Relaxed structures: Cd2HgZn3S6

In Cd2HgZn3S6, every S atom was replaced by Se or Te. Each began in the structure of Cd2HgZn3S6, and the atoms and the lattice relaxed within its symmetry.

Cd2HgZn3S6 (P3m1), relaxed in r2SCAN (our DFT code):
{"group": "P3m1", "cell": {"a": 3.968, "c": 19.751}, "sites": [["Cd", "1a", 0, 0, 0.9935], ["Cd", "1b", "1/3", "2/3", 0.1725], ["Hg", "1a", 0, 0, 0.508], ["S", "1a", 0, 0, 0.121], ["S", "1a", 0, 0, 0.636], ["S", "1b", "1/3", "2/3", 0.3006], ["S", "1b", "1/3", "2/3", 0.9426], ["S", "1c", "2/3", "1/3", 0.4536], ["S", "1c", "2/3", "1/3", 0.7895], ["Zn", "1b", "1/3", "2/3", 0.8252], ["Zn", "1c", "2/3", "1/3", 0.3363], ["Zn", "1c", "2/3", "1/3", 0.6714]]}

Cd2HgZn3S6 (P3m1), relaxed in PBEsol (our DFT code):
{"group": "P3m1", "cell": {"a": 3.941, "c": 19.574}, "sites": [["Cd", "1a", 0, 0, 0.9937], ["Cd", "1b", "1/3", "2/3", 0.1724], ["Hg", "1a", 0, 0, 0.5076], ["S", "1a", 0, 0, 0.1212], ["S", "1a", 0, 0, 0.6357], ["S", "1b", "1/3", "2/3", 0.3005], ["S", "1b", "1/3", "2/3", 0.9431], ["S", "1c", "2/3", "1/3", 0.4538], ["S", "1c", "2/3", "1/3", 0.7896], ["Zn", "1b", "1/3", "2/3", 0.8252], ["Zn", "1c", "2/3", "1/3", 0.336], ["Zn", "1c", "2/3", "1/3", 0.6711]]}

Cd2HgZn3S6 (P3m1), relaxed in optB86b-vdW (VASP):
{"group": "P3m1", "cell": {"a": 3.975, "c": 19.803}, "sites": [["Cd", "1a", 0, 0, 0.9937], ["Cd", "1b", "1/3", "2/3", 0.1725], ["Hg", "1a", 0, 0, 0.5081], ["S", "1a", 0, 0, 0.121], ["S", "1a", 0, 0, 0.6363], ["S", "1b", "1/3", "2/3", 0.3004], ["S", "1b", "1/3", "2/3", 0.9427], ["S", "1c", "2/3", "1/3", 0.4532], ["S", "1c", "2/3", "1/3", 0.7897], ["Zn", "1b", "1/3", "2/3", 0.8252], ["Zn", "1c", "2/3", "1/3", 0.3358], ["Zn", "1c", "2/3", "1/3", 0.6715]]}

Cd2HgZn3S6 (P3m1), relaxed in r2SCAN+SOC (our DFT code):
{"group": "P3m1", "cell": {"a": 3.966, "c": 19.726}, "sites": [["Cd", "1a", 0, 0, 0.9935], ["Cd", "1b", "1/3", "2/3", 0.1727], ["Hg", "1a", 0, 0, 0.5078], ["S", "1a", 0, 0, 0.1211], ["S", "1a", 0, 0, 0.6355], ["S", "1b", "1/3", "2/3", 0.3009], ["S", "1b", "1/3", "2/3", 0.9426], ["S", "1c", "2/3", "1/3", 0.4541], ["S", "1c", "2/3", "1/3", 0.7892], ["Zn", "1b", "1/3", "2/3", 0.825], ["Zn", "1c", "2/3", "1/3", 0.3367], ["Zn", "1c", "2/3", "1/3", 0.671]]}

Cd2HgZn3S6 (P3m1), relaxed in vdW-DF-C09 (SIESTA):
{"group": "P3m1", "cell": {"a": 3.938, "c": 19.563}, "sites": [["Cd", "1a", 0, 0, 0.9938], ["Cd", "1b", "1/3", "2/3", 0.173], ["Hg", "1a", 0, 0, 0.5073], ["S", "1a", 0, 0, 0.1214], ["S", "1a", 0, 0, 0.6354], ["S", "1b", "1/3", "2/3", 0.3012], ["S", "1b", "1/3", "2/3", 0.9427], ["S", "1c", "2/3", "1/3", 0.4542], ["S", "1c", "2/3", "1/3", 0.7895], ["Zn", "1b", "1/3", "2/3", 0.8244], ["Zn", "1c", "2/3", "1/3", 0.3361], ["Zn", "1c", "2/3", "1/3", 0.671]]}

Cd2HgZn3Se6 (P3m1), relaxed in r2SCAN (our DFT code):
{"group": "P3m1", "cell": {"a": 4.161, "c": 20.636}, "sites": [["Cd", "1a", 0, 0, 0.9939], ["Cd", "1b", "1/3", "2/3", 0.172], ["Hg", "1a", 0, 0, 0.507], ["Se", "1a", 0, 0, 0.1216], ["Se", "1a", 0, 0, 0.6352], ["Se", "1b", "1/3", "2/3", 0.3001], ["Se", "1b", "1/3", "2/3", 0.944], ["Se", "1c", "2/3", "1/3", 0.4541], ["Se", "1c", "2/3", "1/3", 0.7897], ["Zn", "1b", "1/3", "2/3", 0.8256], ["Zn", "1c", "2/3", "1/3", 0.3359], ["Zn", "1c", "2/3", "1/3", 0.6708]]}

Cd2HgZn3Se6 (P3m1), relaxed in PBEsol (our DFT code):
{"group": "P3m1", "cell": {"a": 4.135, "c": 20.467}, "sites": [["Cd", "1a", 0, 0, 0.9942], ["Cd", "1b", "1/3", "2/3", 0.172], ["Hg", "1a", 0, 0, 0.5067], ["Se", "1a", 0, 0, 0.1218], ["Se", "1a", 0, 0, 0.635], ["Se", "1b", "1/3", "2/3", 0.3001], ["Se", "1b", "1/3", "2/3", 0.9444], ["Se", "1c", "2/3", "1/3", 0.4543], ["Se", "1c", "2/3", "1/3", 0.7899], ["Zn", "1b", "1/3", "2/3", 0.8256], ["Zn", "1c", "2/3", "1/3", 0.3355], ["Zn", "1c", "2/3", "1/3", 0.6706]]}

Cd2HgZn3Se6 (P3m1), relaxed in optB86b-vdW (VASP):
{"group": "P3m1", "cell": {"a": 4.175, "c": 20.716}, "sites": [["Cd", "1a", 0, 0, 0.9942], ["Cd", "1b", "1/3", "2/3", 0.172], ["Hg", "1a", 0, 0, 0.5071], ["Se", "1a", 0, 0, 0.1216], ["Se", "1a", 0, 0, 0.6354], ["Se", "1b", "1/3", "2/3", 0.2999], ["Se", "1b", "1/3", "2/3", 0.9442], ["Se", "1c", "2/3", "1/3", 0.4538], ["Se", "1c", "2/3", "1/3", 0.79], ["Zn", "1b", "1/3", "2/3", 0.8257], ["Zn", "1c", "2/3", "1/3", 0.3353], ["Zn", "1c", "2/3", "1/3", 0.6708]]}

Cd2HgZn3Se6 (P3m1), relaxed in r2SCAN+SOC (our DFT code):
{"group": "P3m1", "cell": {"a": 4.159, "c": 20.614}, "sites": [["Cd", "1a", 0, 0, 0.994], ["Cd", "1b", "1/3", "2/3", 0.1722], ["Hg", "1a", 0, 0, 0.5068], ["Se", "1a", 0, 0, 0.1217], ["Se", "1a", 0, 0, 0.6347], ["Se", "1b", "1/3", "2/3", 0.3004], ["Se", "1b", "1/3", "2/3", 0.944], ["Se", "1c", "2/3", "1/3", 0.4547], ["Se", "1c", "2/3", "1/3", 0.7895], ["Zn", "1b", "1/3", "2/3", 0.8254], ["Zn", "1c", "2/3", "1/3", 0.3362], ["Zn", "1c", "2/3", "1/3", 0.6704]]}

Cd2HgZn3Se6 (P3m1), relaxed in vdW-DF-C09 (SIESTA):
{"group": "P3m1", "cell": {"a": 4.137, "c": 20.445}, "sites": [["Cd", "1a", 0, 0, 0.9942], ["Cd", "1b", "1/3", "2/3", 0.1725], ["Hg", "1a", 0, 0, 0.5061], ["Se", "1a", 0, 0, 0.122], ["Se", "1a", 0, 0, 0.6347], ["Se", "1b", "1/3", "2/3", 0.3008], ["Se", "1b", "1/3", "2/3", 0.9443], ["Se", "1c", "2/3", "1/3", 0.4547], ["Se", "1c", "2/3", "1/3", 0.7899], ["Zn", "1b", "1/3", "2/3", 0.8251], ["Zn", "1c", "2/3", "1/3", 0.3353], ["Zn", "1c", "2/3", "1/3", 0.6704]]}

Cd2HgZn3Te6 (P3m1), relaxed in r2SCAN (our DFT code):
{"group": "P3m1", "cell": {"a": 4.472, "c": 22.078}, "sites": [["Cd", "1a", 0, 0, 0.9948], ["Cd", "1b", "1/3", "2/3", 0.1716], ["Hg", "1a", 0, 0, 0.5053], ["Te", "1a", 0, 0, 0.1225], ["Te", "1a", 0, 0, 0.6331], ["Te", "1b", "1/3", "2/3", 0.2996], ["Te", "1b", "1/3", "2/3", 0.946], ["Te", "1c", "2/3", "1/3", 0.4556], ["Te", "1c", "2/3", "1/3", 0.7897], ["Zn", "1b", "1/3", "2/3", 0.8263], ["Zn", "1c", "2/3", "1/3", 0.336], ["Zn", "1c", "2/3", "1/3", 0.6695]]}

Cd2HgZn3Te6 (P3m1), relaxed in PBEsol (our DFT code):
{"group": "P3m1", "cell": {"a": 4.434, "c": 21.854}, "sites": [["Cd", "1a", 0, 0, 0.9949], ["Cd", "1b", "1/3", "2/3", 0.1716], ["Hg", "1a", 0, 0, 0.5052], ["Te", "1a", 0, 0, 0.1227], ["Te", "1a", 0, 0, 0.6331], ["Te", "1b", "1/3", "2/3", 0.2995], ["Te", "1b", "1/3", "2/3", 0.9464], ["Te", "1c", "2/3", "1/3", 0.4556], ["Te", "1c", "2/3", "1/3", 0.7898], ["Zn", "1b", "1/3", "2/3", 0.8263], ["Zn", "1c", "2/3", "1/3", 0.3356], ["Zn", "1c", "2/3", "1/3", 0.6694]]}

Cd2HgZn3Te6 (P3m1), relaxed in optB86b-vdW (VASP):
{"group": "P3m1", "cell": {"a": 4.476, "c": 22.1}, "sites": [["Cd", "1a", 0, 0, 0.9949], ["Cd", "1b", "1/3", "2/3", 0.1716], ["Hg", "1a", 0, 0, 0.5054], ["Te", "1a", 0, 0, 0.1225], ["Te", "1a", 0, 0, 0.6334], ["Te", "1b", "1/3", "2/3", 0.2994], ["Te", "1b", "1/3", "2/3", 0.9462], ["Te", "1c", "2/3", "1/3", 0.4552], ["Te", "1c", "2/3", "1/3", 0.7899], ["Zn", "1b", "1/3", "2/3", 0.8264], ["Zn", "1c", "2/3", "1/3", 0.3355], ["Zn", "1c", "2/3", "1/3", 0.6696]]}

Cd2HgZn3Te6 (P3m1), relaxed in r2SCAN+SOC (our DFT code):
{"group": "P3m1", "cell": {"a": 4.47, "c": 22.062}, "sites": [["Cd", "1a", 0, 0, 0.9948], ["Cd", "1b", "1/3", "2/3", 0.1718], ["Hg", "1a", 0, 0, 0.5051], ["Te", "1a", 0, 0, 0.1226], ["Te", "1a", 0, 0, 0.6327], ["Te", "1b", "1/3", "2/3", 0.2999], ["Te", "1b", "1/3", "2/3", 0.946], ["Te", "1c", "2/3", "1/3", 0.4561], ["Te", "1c", "2/3", "1/3", 0.7894], ["Zn", "1b", "1/3", "2/3", 0.8261], ["Zn", "1c", "2/3", "1/3", 0.3364], ["Zn", "1c", "2/3", "1/3", 0.6691]]}

Cd2HgZn3Te6 (P3m1), relaxed in vdW-DF-C09 (SIESTA):
{"group": "P3m1", "cell": {"a": 4.423, "c": 21.852}, "sites": [["Cd", "1a", 0, 0, 0.9953], ["Cd", "1b", "1/3", "2/3", 0.1723], ["Hg", "1a", 0, 0, 0.5045], ["Te", "1a", 0, 0, 0.1229], ["Te", "1a", 0, 0, 0.6325], ["Te", "1b", "1/3", "2/3", 0.3002], ["Te", "1b", "1/3", "2/3", 0.9461], ["Te", "1c", "2/3", "1/3", 0.4561], ["Te", "1c", "2/3", "1/3", 0.7894], ["Zn", "1b", "1/3", "2/3", 0.8259], ["Zn", "1c", "2/3", "1/3", 0.3359], ["Zn", "1c", "2/3", "1/3", 0.669]]}

Cd2HgZn3Se6 (P3m1), held on the lattice of Cd2HgZn3S6, relaxed in r2SCAN (our DFT code):
{"group": "P3m1", "cell": {"a": 3.968, "c": 19.752}, "sites": [["Cd", "1a", 0, 0, 0.9944], ["Cd", "1b", "1/3", "2/3", 0.1739], ["Hg", "1a", 0, 0, 0.5092], ["Se", "1a", 0, 0, 0.1211], ["Se", "1a", 0, 0, 0.6367], ["Se", "1b", "1/3", "2/3", 0.3013], ["Se", "1b", "1/3", "2/3", 0.9421], ["Se", "1c", "2/3", "1/3", 0.4531], ["Se", "1c", "2/3", "1/3", 0.7896], ["Zn", "1b", "1/3", "2/3", 0.8236], ["Zn", "1c", "2/3", "1/3", 0.3347], ["Zn", "1c", "2/3", "1/3", 0.6703]]}

Cd2HgZn3Se6 (P3m1), held on the lattice of Cd2HgZn3S6, relaxed in PBEsol (our DFT code):
{"group": "P3m1", "cell": {"a": 3.941, "c": 19.574}, "sites": [["Cd", "1a", 0, 0, 0.9945], ["Cd", "1b", "1/3", "2/3", 0.1739], ["Hg", "1a", 0, 0, 0.5091], ["Se", "1a", 0, 0, 0.1213], ["Se", "1a", 0, 0, 0.6368], ["Se", "1b", "1/3", "2/3", 0.3014], ["Se", "1b", "1/3", "2/3", 0.9424], ["Se", "1c", "2/3", "1/3", 0.4532], ["Se", "1c", "2/3", "1/3", 0.7898], ["Zn", "1b", "1/3", "2/3", 0.8234], ["Zn", "1c", "2/3", "1/3", 0.3343], ["Zn", "1c", "2/3", "1/3", 0.6701]]}

Cd2HgZn3Se6 (P3m1), held on the lattice of Cd2HgZn3S6, relaxed in optB86b-vdW (VASP):
{"group": "P3m1", "cell": {"a": 3.975, "c": 19.803}, "sites": [["Cd", "1a", 0, 0, 0.9945], ["Cd", "1b", "1/3", "2/3", 0.174], ["Hg", "1a", 0, 0, 0.5095], ["Se", "1a", 0, 0, 0.1211], ["Se", "1a", 0, 0, 0.6372], ["Se", "1b", "1/3", "2/3", 0.3013], ["Se", "1b", "1/3", "2/3", 0.9421], ["Se", "1c", "2/3", "1/3", 0.4527], ["Se", "1c", "2/3", "1/3", 0.7898], ["Zn", "1b", "1/3", "2/3", 0.8235], ["Zn", "1c", "2/3", "1/3", 0.3342], ["Zn", "1c", "2/3", "1/3", 0.6704]]}

Cd2HgZn3Se6 (P3m1), held on the lattice of Cd2HgZn3S6, relaxed in r2SCAN+SOC (our DFT code):
{"group": "P3m1", "cell": {"a": 3.966, "c": 19.726}, "sites": [["Cd", "1a", 0, 0, 0.9944], ["Cd", "1b", "1/3", "2/3", 0.174], ["Hg", "1a", 0, 0, 0.509], ["Se", "1a", 0, 0, 0.1212], ["Se", "1a", 0, 0, 0.6363], ["Se", "1b", "1/3", "2/3", 0.3016], ["Se", "1b", "1/3", "2/3", 0.9421], ["Se", "1c", "2/3", "1/3", 0.4536], ["Se", "1c", "2/3", "1/3", 0.7894], ["Zn", "1b", "1/3", "2/3", 0.8234], ["Zn", "1c", "2/3", "1/3", 0.335], ["Zn", "1c", "2/3", "1/3", 0.6699]]}

Cd2HgZn3Se6 (P3m1), held on the lattice of Cd2HgZn3S6, relaxed in vdW-DF-C09 (SIESTA):
{"group": "P3m1", "cell": {"a": 3.938, "c": 19.564}, "sites": [["Cd", "1a", 0, 0, 0.9946], ["Cd", "1b", "1/3", "2/3", 0.1741], ["Hg", "1a", 0, 0, 0.5088], ["Se", "1a", 0, 0, 0.1214], ["Se", "1a", 0, 0, 0.6369], ["Se", "1b", "1/3", "2/3", 0.3016], ["Se", "1b", "1/3", "2/3", 0.9424], ["Se", "1c", "2/3", "1/3", 0.4527], ["Se", "1c", "2/3", "1/3", 0.7903], ["Zn", "1b", "1/3", "2/3", 0.8232], ["Zn", "1c", "2/3", "1/3", 0.3333], ["Zn", "1c", "2/3", "1/3", 0.6707]]}
